Relaxed structures: Fe2Pd5Au

One point defect at a time was put into Fe2Pd5Au: Pd vacancy (site 1 of 3); Au vacancy; Pd-on-Au antisite. The perfect cell has 32 atoms. Its lattice was held, and the atoms relaxed.

Fe2Pd5Au (Pbam), spin-polarized, relaxed in r2SCAN:
{"group": "Pbam", "cell": {"a": 5.482, "b": 10.962, "c": 3.925}, "sites": [["Au", "2d", 0, 0.5, 0.5], ["Fe", "4g", 0.237, 0.1292, 0], ["Pd", "2b", 0, 0, 0.5], ["Pd", "4g", 0.2471, 0.3738, 0], ["Pd", "4h", 0.0085, 0.7506, 0.5]]}

A neutral Pd vacancy (site 1 of 3) in Fe2Pd5Au (Pbam), 32-atom cell, spin-polarized, relaxed in r2SCAN:
{"group": "C2/m", "cell": {"a": 10.964, "b": 7.85, "c": 10.962, "beta": 90.0}, "sites": [["Au", "2c", 0, 0, 0.5], ["Au", "2d", 0, 0.5, 0.5], ["Au", "4i", 0.2411, 0, 0.0029], ["Fe", "8j", 0.12, 0.2509, 0.1274], ["Fe", "8j", 0.1296, 0.2497, 0.6306], ["Pd", "2b", 0, 0.5, 0], ["Pd", "4i", 0.0009, 0.5, 0.7518], ["Pd", "4i", 0.0015, 0, 0.2407], ["Pd", "4i", 0.2488, 0, 0.7513], ["Pd", "4i", 0.2497, 0, 0.2508], ["Pd", "4i", 0.2499, 0, 0.5007], ["Pd", "8j", 0.1221, 0.2489, 0.8785], ["Pd", "8j", 0.1245, 0.2495, 0.3726]]}

A neutral Pd vacancy (site 1 of 3) in Fe2Pd5Au (Pbam), 32-atom cell, spin-polarized, relaxed in PBEsol:
{"group": "C2/m", "cell": {"a": 10.907, "b": 7.713, "c": 10.905, "beta": 90.0}, "sites": [["Au", "2c", 0, 0, 0.5], ["Au", "2d", 0, 0.5, 0.5], ["Au", "4i", 0.2424, 0, 0.003], ["Fe", "8j", 0.1215, 0.2511, 0.1273], ["Fe", "8j", 0.1283, 0.2496, 0.63], ["Pd", "2b", 0, 0.5, 0], ["Pd", "4i", 0.0003, 0.5, 0.7521], ["Pd", "4i", 0.0022, 0, 0.2415], ["Pd", "4i", 0.2484, 0, 0.7518], ["Pd", "4i", 0.2494, 0.5, 0.7492], ["Pd", "4i", 0.2498, 0, 0.5007], ["Pd", "8j", 0.1208, 0.248, 0.8789], ["Pd", "8j", 0.1255, 0.2495, 0.3726]]}

A neutral Au vacancy in Fe2Pd5Au (Pbam), 32-atom cell, spin-polarized, relaxed in r2SCAN:
{"group": "C2/m", "cell": {"a": 10.964, "b": 7.85, "c": 10.962, "beta": 90.0}, "sites": [["Au", "2d", 0, 0.5, 0.5], ["Au", "4i", 0.2498, 0.5, 0.9991], ["Fe", "8j", 0.1157, 0.2496, 0.1316], ["Fe", "8j", 0.1325, 0.2468, 0.6261], ["Pd", "2a", 0, 0, 0], ["Pd", "2b", 0, 0.5, 0], ["Pd", "4i", 0.0088, 0.5, 0.7486], ["Pd", "4i", 0.012, 0, 0.7388], ["Pd", "4i", 0.2392, 0, 0.2523], ["Pd", "4i", 0.2392, 0.5, 0.2505], ["Pd", "4i", 0.2427, 0, 0.5033], ["Pd", "8j", 0.1169, 0.2444, 0.3809], ["Pd", "8j", 0.1281, 0.2488, 0.8719]]}

A neutral Au vacancy in Fe2Pd5Au (Pbam), 32-atom cell, spin-polarized, relaxed in PBEsol:
{"group": "C2/m", "cell": {"a": 10.907, "b": 7.713, "c": 10.905, "beta": 90.0}, "sites": [["Au", "2d", 0, 0.5, 0.5], ["Au", "4i", 0.2498, 0.5, 0.9994], ["Fe", "8j", 0.1177, 0.2492, 0.1309], ["Fe", "8j", 0.131, 0.2468, 0.6258], ["Pd", "2a", 0, 0, 0], ["Pd", "2b", 0, 0.5, 0], ["Pd", "4i", 0.0056, 0.5, 0.7492], ["Pd", "4i", 0.0084, 0, 0.7419], ["Pd", "4i", 0.2426, 0.5, 0.2519], ["Pd", "4i", 0.2427, 0, 0.2533], ["Pd", "4i", 0.2441, 0, 0.5029], ["Pd", "8j", 0.118, 0.2439, 0.3806], ["Pd", "8j", 0.127, 0.2491, 0.8722]]}

A neutral Pd-on-Au antisite in Fe2Pd5Au (Pbam), 32-atom cell, spin-polarized, relaxed in r2SCAN:
{"group": "C2/m", "cell": {"a": 10.964, "b": 7.85, "c": 10.962, "beta": 90.0}, "sites": [["Au", "2d", 0, 0.5, 0.5], ["Au", "4i", 0.2499, 0.5, 0.9998], ["Fe", "8j", 0.1192, 0.2497, 0.13], ["Fe", "8j", 0.1287, 0.2454, 0.6265], ["Pd", "2a", 0, 0, 0], ["Pd", "2b", 0, 0.5, 0], ["Pd", "2c", 0, 0, 0.5], ["Pd", "4i", 0.003, 0, 0.7491], ["Pd", "4i", 0.003, 0.5, 0.7504], ["Pd", "4i", 0.2466, 0.5, 0.2506], ["Pd", "4i", 0.2472, 0, 0.2512], ["Pd", "4i", 0.2489, 0, 0.5002], ["Pd", "8j", 0.124, 0.2486, 0.3748], ["Pd", "8j", 0.1257, 0.2499, 0.8734]]}

A neutral Pd-on-Au antisite in Fe2Pd5Au (Pbam), 32-atom cell, spin-polarized, relaxed in PBEsol:
{"group": "C2/m", "cell": {"a": 10.907, "b": 7.713, "c": 10.905, "beta": 90.0}, "sites": [["Au", "2d", 0, 0.5, 0.5], ["Au", "4i", 0.2499, 0.5, 0.9999], ["Fe", "8j", 0.1204, 0.2496, 0.1292], ["Fe", "8j", 0.1277, 0.2461, 0.6263], ["Pd", "2a", 0, 0, 0], ["Pd", "2b", 0, 0.5, 0], ["Pd", "2c", 0, 0, 0.5], ["Pd", "4i", 0.0017, 0, 0.7493], ["Pd", "4i", 0.0017, 0.5, 0.7507], ["Pd", "4i", 0.2479, 0.5, 0.2512], ["Pd", "4i", 0.2484, 0, 0.2514], ["Pd", "4i", 0.2488, 0, 0.5001], ["Pd", "8j", 0.1246, 0.2486, 0.3747], ["Pd", "8j", 0.125, 0.2499, 0.8733]]}
